Crystal record: Ba2Zn2SiSn (P-6m2)

The starting structure is a calculated one from the Open Quantum Materials Database.

How was it computed?
Our DFT code relaxed the cell in r2SCAN, with our DFT code's soft PAW datasets, plane waves to 500 eV, Gaussian smearing of 0.1 eV. That geometry also served for the hybrid HISS (our DFT code). A copy was also relaxed with PBEsol (our DFT code) and the machine-learned potential PET-OMAD-S.

Computing times, on virtual CPUs of a shared AMD EPYC server
Method | k-points | One run
r2SCAN (our DFT code) | 10×10×4 | 73 s on 1 CPU
r2SCAN (VASP) | 10×10×4 | not given
PBEsol (our DFT code) | 10×10×4 | 56 s on 1 CPU
r2SCAN+SOC (our DFT code) | 10×10×4 | 2.9 min on 1 CPU
HSE06 (our DFT code) | 10×10×4 | 70 s on 8 CPUs
HISS (our DFT code) | 10×10×4 | 66 s on 8 CPUs
PET-OMAD-S | n/a | under 1 s on 1 CPU
One run is the wall time to compute the 6-atom cell from scratch, at fixed geometry with those k-points, plus any analysis of its bands, orbitals and charges, which differs between methods.

HISS tends to make a metal's bands too wide and its moments too large, so a GGA is often nearer to measurement. HISS is a doubly range-separated hybrid on PBE, with exact exchange only at middle range. The density of states is a broadened average over interpolated bands, and can be 20% or more from the value at the Fermi level itself.

What does the calculation predict?
Property | r2SCAN | PBEsol | PET-OMAD-S | HISS
Formation energy (eV/atom) | −0.528 | −0.451 | −0.432 | n/a
Volume per atom (Å³) | 29.40 | 28.25 | 28.27 | n/a
Bulk modulus (GPa) | n/a | 44 | 41 | n/a
Density of states at E_F (states/eV per atom) | 0.24 | 0.33 | n/a | 0.17
Shear modulus (GPa) | n/a | 28 | 27 | n/a
Debye temperature from elasticity (K) | n/a | 246 | 243 | n/a
Highest phonon at Γ (cm⁻¹) | n/a | 230 | 224 | n/a

It has no band gap in r2SCAN, and the states at the Fermi level are mainly Ba d, Zn p and Sn p. It has none in HSE06 or HISS either.

What is known of its stability?
At 0 K, PBEsol finds no imaginary vibration at the zone centre.

Where are the atoms?
The crystal is hexagonal (P-6m2). Its primitive cell in POSCAR format:
Ba2Zn2SiSn
1.0
4.5253 0 0
-2.2627 3.919 0
0 0 9.9481
Si Zn Sn Ba
1 2 1 2
Direct
0.6667 0.3333 0
0.3333 0.6667 0
0.6667 0.3333 0.5
0.3333 0.6667 0.5
0 0 0.239
0 0 0.761